Relaxed structures: Ti2CoPd3Ge3

In Ti2CoPd3Ge3, every Ti atom was replaced by Zr or Hf. Each began in the structure of Ti2CoPd3Ge3, and the atoms and the lattice relaxed within its symmetry.

Ti2CoPd3Ge3 (Amm2), spin-polarized, unstable to distortion according to a learned potential, relaxed in HSE06 (doubtful):
{"group": "Amm2", "cell": {"a": 3.745, "b": 11.26, "c": 6.557}, "sites": [["Co", "2a", 0, 0, 0.4314], ["Ge", "2a", 0, 0, 0.0083], ["Ge", "4e", 0.5, 0.1611, 0.4964], ["Pd", "2b", 0.5, 0, 0.7516], ["Pd", "4e", 0.5, 0.1302, 0.1225], ["Ti", "4d", 0, 0.2081, 0.7855]]}

Zr2CoPd3Ge3 (Amm2), unstable to distortion according to a learned potential, relaxed in HSE06:
{"group": "Amm2", "cell": {"a": 3.986, "b": 10.564, "c": 6.811}, "sites": [["Co", "2a", 0, 0, 0.4686], ["Ge", "2a", 0, 0, 0.1062], ["Ge", "4e", 0.5, 0.1396, 0.4669], ["Pd", "2b", 0.5, 0, 0.76], ["Pd", "4e", 0.5, 0.1391, 0.0915], ["Zr", "4d", 0, 0.1984, 0.7742]]}

Hf2CoPd3Ge3 (Amm2), unstable to distortion according to a learned potential, relaxed in HSE06:
{"group": "Amm2", "cell": {"a": 3.946, "b": 10.636, "c": 6.784}, "sites": [["Co", "2a", 0, 0, 0.4685], ["Ge", "2a", 0, 0, 0.104], ["Ge", "4e", 0.5, 0.1393, 0.4676], ["Hf", "4d", 0, 0.1982, 0.7741], ["Pd", "2b", 0.5, 0, 0.7614], ["Pd", "4e", 0.5, 0.1407, 0.0914]]}

Hf2CoPd3Ge3 (Amm2), held on the lattice of Ti2CoPd3Ge3, spin-polarized, relaxed in PBEsol:
{"group": "Amm2", "cell": {"a": 3.702, "b": 11.089, "c": 6.479}, "sites": [["Co", "2a", 0, 0, 0.4396], ["Ge", "2a", 0, 0, 0.06], ["Ge", "4e", 0.5, 0.1396, 0.4797], ["Hf", "4d", 0, 0.2044, 0.7846], ["Pd", "2b", 0.5, 0, 0.7695], ["Pd", "4e", 0.5, 0.1443, 0.1011]]}

Hf2CoPd3Ge3 (Amm2), held on the lattice of Ti2CoPd3Ge3, spin-polarized, relaxed in HSE06 (doubtful):
{"group": "Amm2", "cell": {"a": 3.746, "b": 11.255, "c": 6.559}, "sites": [["Co", "2a", 0, 0, 0.4418], ["Ge", "2a", 0, 0, 0.0318], ["Ge", "4e", 0.5, 0.1508, 0.4883], ["Hf", "4d", 0, 0.208, 0.7843], ["Pd", "2b", 0.5, 0, 0.7603], ["Pd", "4e", 0.5, 0.1344, 0.1105]]}
